Relaxed structures: Zr3Co2PtAl3

Films of Zr3Co2PtAl3 with (10-10) faces were cut to different thicknesses. Each has the bulk's composition, and bare surfaces. Indices refer to the conventional cell of the ordered crystal (P-62m). The in-plane lattice was held at the bulk's, and all atoms relaxed.

Zr3Co2PtAl3 (P-62m), relaxed in PBEsol:
{"group": "P-62m", "cell": {"a": 6.909, "c": 3.501}, "sites": [["Al", "3g", 0, 0.736, 0.5], ["Co", "2d", "1/3", "2/3", 0.5], ["Pt", "1a", 0, 0, 0], ["Zr", "3f", 0, 0.4133, 0]]}

The (10-10) surface of Zr3Co2PtAl3 (P-62m), 6.0 Å film, relaxed in r2SCAN:
9
Lattice="6.9509 0 0 0 3.519 0 0 0 17.9462" pbc="T T F"
Zr 5.127 0 6.647
Co 6.87 1.76 7.159
Al 2.458 1.76 7.347
Zr 0.578 0 8.973
Pt 3.483 0 8.973
Al 5.258 1.76 8.973
Al 2.458 1.76 10.599
Co 6.87 1.76 10.787
Zr 5.127 0 11.299

The (10-10) surface of Zr3Co2PtAl3 (P-62m), 6.0 Å film, relaxed in PBEsol:
9
Lattice="6.909 0 0 0 3.5011 0 0 0 17.9462" pbc="T T F"
Zr 5.103 0 6.66
Co 6.835 1.751 7.17
Al 2.447 1.751 7.313
Zr 0.572 0 8.973
Pt 3.442 0 8.973
Al 5.217 1.751 8.973
Al 2.447 1.751 10.633
Co 6.835 1.751 10.777
Zr 5.103 0 11.286

The (10-10) surface of Zr3Co2PtAl3 (P-62m), 12.0 Å film, relaxed in r2SCAN:
18
Lattice="6.9509 0 0 0 3.519 0 0 0 23.9298" pbc="T T F"
Zr 5.153 0 6.662
Al 2.426 1.76 7.221
Co 6.861 1.76 7.177
Pt 3.467 0 8.867
Zr 0.59 0 8.976
Al 5.27 1.76 9.055
Al 2.596 1.76 10.507
Co 0.001 1.76 10.978
Zr 4.915 0 11.472
Zr 1.44 0 12.458
Co 3.476 1.76 12.952
Al 6.072 1.76 13.423
Al 1.795 1.76 14.875
Zr 4.065 0 14.953
Pt 6.942 0 15.063
Al 5.901 1.76 16.709
Co 3.385 1.76 16.753
Zr 1.678 0 17.268

The (10-10) surface of Zr3Co2PtAl3 (P-62m), 12.0 Å film, relaxed in PBEsol:
18
Lattice="6.909 0 0 0 3.5011 0 0 0 23.9298" pbc="T T F"
Zr 5.142 0 6.695
Al 2.412 1.751 7.221
Co 6.826 1.751 7.211
Pt 3.44 0 8.883
Zr 0.586 0 8.998
Al 5.24 1.751 9.075
Al 2.569 1.751 10.525
Co 0 1.751 10.987
Zr 4.876 0 11.47
Zr 1.422 0 12.46
Co 3.454 1.751 12.943
Al 6.023 1.751 13.405
Zr 4.04 0 14.932
Al 1.786 1.751 14.855
Pt 6.894 0 15.046
Co 3.372 1.751 16.719
Al 5.866 1.751 16.709
Zr 1.688 0 17.235

The (10-10) surface of Zr3Co2PtAl3 (P-62m), 18.0 Å film, relaxed in r2SCAN:
27
Lattice="6.9509 0 0 0 3.519 0 0 0 29.9134" pbc="T T F"
Zr 5.161 0 6.646
Al 2.423 1.76 7.21
Co 6.862 1.76 7.161
Pt 3.464 0 8.849
Zr 0.587 0 8.967
Al 5.268 1.76 9.039
Al 2.585 1.76 10.49
Co 0.005 1.76 10.96
Zr 4.901 0 11.45
Zr 1.451 0 12.461
Co 3.475 1.76 12.954
Al 6.047 1.76 13.379
Pt 0.006 0 14.957
Zr 4.074 0 14.957
Al 1.823 1.76 14.957
Al 6.047 1.76 16.534
Co 3.475 1.76 16.959
Zr 1.451 0 17.452
Zr 4.901 0 18.463
Co 0.005 1.76 18.953
Al 2.585 1.76 19.423
Zr 0.587 0 20.946
Al 5.268 1.76 20.875
Pt 3.464 0 21.064
Al 2.423 1.76 22.704
Co 6.862 1.76 22.753
Zr 5.161 0 23.267

The (10-10) surface of Zr3Co2PtAl3 (P-62m), 18.0 Å film, relaxed in PBEsol:
27
Lattice="6.909 0 0 0 3.5011 0 0 0 29.9134" pbc="T T F"
Zr 5.149 0 6.698
Al 2.412 1.751 7.226
Co 6.829 1.751 7.213
Pt 3.439 0 8.884
Zr 0.586 0 9.005
Al 5.241 1.751 9.078
Al 2.56 1.751 10.525
Co 0.004 1.751 10.988
Zr 4.863 0 11.465
Zr 1.439 0 12.48
Co 3.45 1.751 12.966
Al 6.001 1.751 13.378
Pt 0.001 0 14.957
Zr 4.049 0 14.957
Al 1.819 1.751 14.957
Al 6.001 1.751 16.536
Co 3.45 1.751 16.947
Zr 1.439 0 17.434
Zr 4.863 0 18.448
Co 0.004 1.751 18.925
Al 2.56 1.751 19.388
Al 5.241 1.751 20.836
Zr 0.586 0 20.908
Pt 3.439 0 21.03
Al 2.412 1.751 22.688
Co 6.829 1.751 22.701
Zr 5.149 0 23.216
